Relaxed structures: Al2AsSb

Biaxial strain was applied to Al2AsSb in the (10-10) plane. Positive strain is tensile. Indices refer to the conventional cell of the ordered crystal (P3m1). The atoms and the rest of the lattice relaxed, so that the only stress is the imposed one.

Al2AsSb (P3m1), relaxed in PBEsol (VASP):
{"group": "P3m1", "cell": {"a": 4.176, "c": 6.889}, "sites": [["Al", "1b", "1/3", "2/3", 0.0181], ["Al", "1c", "2/3", "1/3", 0.4847], ["As", "1b", "1/3", "2/3", 0.3772], ["Sb", "1c", "2/3", "1/3", 0.872]]}

Al2AsSb (P3m1), -1.2% biaxial strain in the (10-10) plane, relaxed in PBEsol (VASP):
{"group": "Cm", "cell": {"a": 7.294, "b": 4.126, "c": 6.806, "beta": 90.02}, "sites": [["Al", "2a", 0.1677, 0.5, 0.4835], ["Al", "2a", 0.3327, 0, 0.0176], ["As", "2a", 0.3363, 0, 0.3784], ["Sb", "2a", 0.1633, 0.5, 0.8724]]}

Al2AsSb (P3m1), -1.2% biaxial strain in the (10-10) plane, relaxed in LDA (CP2K):
{"group": "Cm", "cell": {"a": 7.219, "b": 4.086, "c": 6.742, "beta": 90.03}, "sites": [["Al", "2a", 0.1676, 0.5, 0.4846], ["Al", "2a", 0.3329, 0, 0.0166], ["As", "2a", 0.336, 0, 0.3778], ["Sb", "2a", 0.1636, 0.5, 0.873]]}

Al2AsSb (P3m1), -2.4% biaxial strain in the (10-10) plane, relaxed in PBEsol (VASP):
{"group": "Cm", "cell": {"a": 7.359, "b": 4.076, "c": 6.723, "beta": 90.07}, "sites": [["Al", "2a", 0.1695, 0.5, 0.4823], ["Al", "2a", 0.3314, 0, 0.0171], ["As", "2a", 0.3399, 0, 0.3798], ["Sb", "2a", 0.1591, 0.5, 0.8729]]}

Al2AsSb (P3m1), -2.4% biaxial strain in the (10-10) plane, relaxed in LDA (CP2K):
{"group": "Cm", "cell": {"a": 7.279, "b": 4.037, "c": 6.66, "beta": 90.06}, "sites": [["Al", "2a", 0.1689, 0.5, 0.4834], ["Al", "2a", 0.332, 0, 0.0161], ["As", "2a", 0.3391, 0, 0.3791], ["Sb", "2a", 0.16, 0.5, 0.8734]]}

Al2AsSb (P3m1), -3.6% biaxial strain in the (10-10) plane, relaxed in PBEsol (VASP):
{"group": "Cm", "cell": {"a": 7.431, "b": 4.026, "c": 6.641, "beta": 90.11}, "sites": [["Al", "2a", 0.1719, 0.5, 0.4806], ["Al", "2a", 0.3296, 0, 0.0167], ["As", "2a", 0.3443, 0, 0.3814], ["Sb", "2a", 0.1542, 0.5, 0.8733]]}

Al2AsSb (P3m1), -3.6% biaxial strain in the (10-10) plane, relaxed in LDA (CP2K):
{"group": "Cm", "cell": {"a": 7.342, "b": 3.987, "c": 6.578, "beta": 90.1}, "sites": [["Al", "2a", 0.1707, 0.5, 0.4821], ["Al", "2a", 0.3306, 0, 0.0155], ["As", "2a", 0.3428, 0, 0.3805], ["Sb", "2a", 0.1559, 0.5, 0.8739]]}

Al2AsSb (P3m1), -3.6% biaxial strain in the (10-10) plane, other dimensions held, relaxed in PBEsol (VASP):
{"group": "Cm", "cell": {"a": 7.234, "b": 4.026, "c": 6.641, "beta": 90.0}, "sites": [["Al", "2a", 0.1709, 0.5, 0.5185], ["Al", "2a", 0.3299, 0, 0.9819], ["As", "2a", 0.3414, 0, 0.6193], ["Sb", "2a", 0.1579, 0.5, 0.1283]]}

Al2AsSb (P3m1), -3.6% biaxial strain in the (10-10) plane, other dimensions held, relaxed in LDA (CP2K):
{"group": "Cm", "cell": {"a": 7.164, "b": 3.987, "c": 6.578, "beta": 90.0}, "sites": [["Al", "2a", 0.1696, 0.5, 0.5173], ["Al", "2a", 0.331, 0, 0.9831], ["As", "2a", 0.34, 0, 0.6201], ["Sb", "2a", 0.1593, 0.5, 0.1275]]}
